Trigonal BiIn2GaSe6 from first principles

This crystal was built from ScIn2GaO6 (R3; itself made from In2O3 by substitution) by replacing Sc by Bi, then replacing O by Se.

How was it computed?
Structure relaxed by PBE in the program Quantum ESPRESSO. Also run on that structure: the hybrid HSE06@PBE (GPAW) and mBJ (VASP). Relaxed separately: the machine-learned potential SevenNet-0.

Computing times, on virtual CPUs of a shared server
Method | k-points | One run
PBE (Quantum ESPRESSO) | 5×5×5 | 3.9 min on 8 CPUs
mBJ (VASP) | 5×5×5 | not given
HSE06@PBE (GPAW) | 3×3×3 | not given
SevenNet-0 | n/a | under 1 s on 1 CPU
One run is the wall time to compute the 10-atom cell from scratch, at fixed geometry with those k-points, plus any analysis of its bands, orbitals and charges, which differs between methods.

Spin-orbit coupling is left out of the properties listed below, though the crystal holds Bi.

Where are the atoms?
data_BiIn2GaSe6
_symmetry_space_group_name_H-M 'R3'
_symmetry_Int_Tables_number 146
_cell_length_a 7.011
_cell_length_b 7.011
_cell_length_c 18.942
_cell_angle_alpha 90
_cell_angle_beta 90
_cell_angle_gamma 120
loop_
_atom_site_label
_atom_site_fract_x
_atom_site_fract_y
_atom_site_fract_z
Se1 0.292 0.2752 0.2461
Se2 0.3417 0.0268 0.0859
Bi1 0 0 0.6437
Ga1 0 0 0.1531
In1 0 0 0.3592
In2 0 0 0.848

In has 6 Se at 2.74 to 2.92 Å; Ga has 6 Se at 2.64 to 2.66 Å; Bi has 6 Se at 2.88 to 3.03 Å.

What does the calculation predict?
Property | Method and value
Band gap (eV) | PBE gives 0.68, HSE06@PBE gives 1.16, mBJ gives 1.19
Formation energy (eV/atom) | PBE gives −0.396, SevenNet-0 gives −0.385
Volume per atom (Å³) | PBE gives 26.88, SevenNet-0 gives 26.93
Bulk modulus (GPa) | SevenNet-0 gives 48

In PBE the gap is indirect; the valence edge is mainly Se p.

What is known of its stability?
At 0 K, SevenNet-0 finds no imaginary vibration in a supercell of 80 atoms.